Relaxed structures: Ti2Pd

The amount of W in Ti2Pd was varied, by putting it in place of one Pd atom in cells of 27 and 15 atoms. In each cell the atoms and the lattice relaxed.

Ti2Pd (I4/mmm), relaxed in GAM (VASP):
{"group": "I4/mmm", "cell": {"a": 3.113, "c": 10.169}, "sites": [["Pd", "2a", 0, 0, 0], ["Ti", "4e", 0, 0, 0.3345]]}

W substituting for Pd in Ti2Pd (I4/mmm), 11.1% W, relaxed in r2SCAN (our DFT code):
{"group": "I4/mmm", "cell": {"a": 9.317, "c": 9.904}, "sites": [["Pd", "8h", 0.1653, 0.1653, 0.5], ["Pd", "8i", 0, 0.3387, 0], ["Ti", "4e", 0, 0, 0.3331], ["Ti", "16m", 0.1654, 0.1654, 0.162], ["Ti", "16n", 0, 0.3331, 0.3357], ["W", "2a", 0, 0, 0]]}

W substituting for Pd in Ti2Pd (I4/mmm), 11.1% W, relaxed in PBEsol (our DFT code):
{"group": "I4/mmm", "cell": {"a": 9.265, "c": 9.766}, "sites": [["Pd", "8h", 0.1657, 0.1657, 0.5], ["Pd", "8i", 0, 0.3379, 0], ["Ti", "4e", 0, 0, 0.3333], ["Ti", "16m", 0.1657, 0.1657, 0.1625], ["Ti", "16n", 0, 0.3332, 0.3355], ["W", "2a", 0, 0, 0]]}

W substituting for Pd in Ti2Pd (I4/mmm), 11.1% W, relaxed in GAM (VASP):
{"group": "I4/mmm", "cell": {"a": 9.389, "c": 10.015}, "sites": [["Pd", "8h", 0.1648, 0.1648, 0.5], ["Pd", "8i", 0, 0.3361, 0], ["Ti", "4e", 0, 0, 0.3289], ["Ti", "16m", 0.1657, 0.1657, 0.1626], ["Ti", "16n", 0, 0.3334, 0.3347], ["W", "2a", 0, 0, 0]]}

W substituting for Pd in Ti2Pd (I4/mmm), 11.1% W, relaxed in r2SCAN+SOC (our DFT code):
{"group": "I4/mmm", "cell": {"a": 9.317, "c": 9.901}, "sites": [["Pd", "8h", 0.1652, 0.1652, 0.5], ["Pd", "8i", 0, 0.3385, 0], ["Ti", "4e", 0, 0, 0.3331], ["Ti", "16m", 0.1655, 0.1655, 0.162], ["Ti", "16n", 0, 0.3332, 0.3358], ["W", "2a", 0, 0, 0]]}

W substituting for Pd in Ti2Pd (I4/mmm), 11.1% W, relaxed in HSE06 (our DFT code):
{"group": "I4/mmm", "cell": {"a": 9.235, "c": 10.032}, "sites": [["Pd", "8h", 0.1648, 0.1648, 0.5], ["Pd", "8i", 0, 0.3394, 0], ["Ti", "4e", 0, 0, 0.3317], ["Ti", "16m", 0.165, 0.165, 0.1626], ["Ti", "16n", 0, 0.3332, 0.335], ["W", "2a", 0, 0, 0]]}

W substituting for Pd in Ti2Pd (I4/mmm), 20% W, relaxed in r2SCAN (our DFT code):
{"group": "I4/m", "cell": {"a": 6.972, "c": 9.825}, "sites": [["Pd", "8h", 0.0988, 0.2937, 0.5], ["Ti", "4e", 0, 0, 0.334], ["Ti", "16i", 0.0958, 0.2968, 0.1619], ["W", "2a", 0, 0, 0]]}

W substituting for Pd in Ti2Pd (I4/mmm), 20% W, relaxed in PBEsol (our DFT code):
{"group": "I4/m", "cell": {"a": 6.934, "c": 9.682}, "sites": [["Pd", "8h", 0.0993, 0.7063, 0.5], ["Ti", "4e", 0, 0, 0.3338], ["Ti", "16i", 0.096, 0.7026, 0.1624], ["W", "2a", 0, 0, 0]]}

W substituting for Pd in Ti2Pd (I4/mmm), 20% W, relaxed in GAM (VASP):
{"group": "I4/m", "cell": {"a": 7.038, "c": 9.883}, "sites": [["Pd", "8h", 0.1002, 0.2949, 0.5], ["Ti", "4e", 0, 0, 0.3305], ["Ti", "16i", 0.0968, 0.2972, 0.1626], ["W", "2a", 0, 0, 0]]}

W substituting for Pd in Ti2Pd (I4/mmm), 20% W, relaxed in r2SCAN+SOC (our DFT code):
{"group": "I4/m", "cell": {"a": 6.971, "c": 9.82}, "sites": [["Pd", "8h", 0.0988, 0.7062, 0.5], ["Ti", "4e", 0, 0, 0.334], ["Ti", "16i", 0.0959, 0.7031, 0.162], ["W", "2a", 0, 0, 0]]}

W substituting for Pd in Ti2Pd (I4/mmm), 20% W, relaxed in HSE06 (our DFT code):
{"group": "I4/m", "cell": {"a": 6.901, "c": 9.982}, "sites": [["Pd", "8h", 0.0974, 0.7062, 0.5], ["Ti", "4e", 0, 0, 0.3334], ["Ti", "16i", 0.0954, 0.7043, 0.1625], ["W", "2a", 0, 0, 0]]}
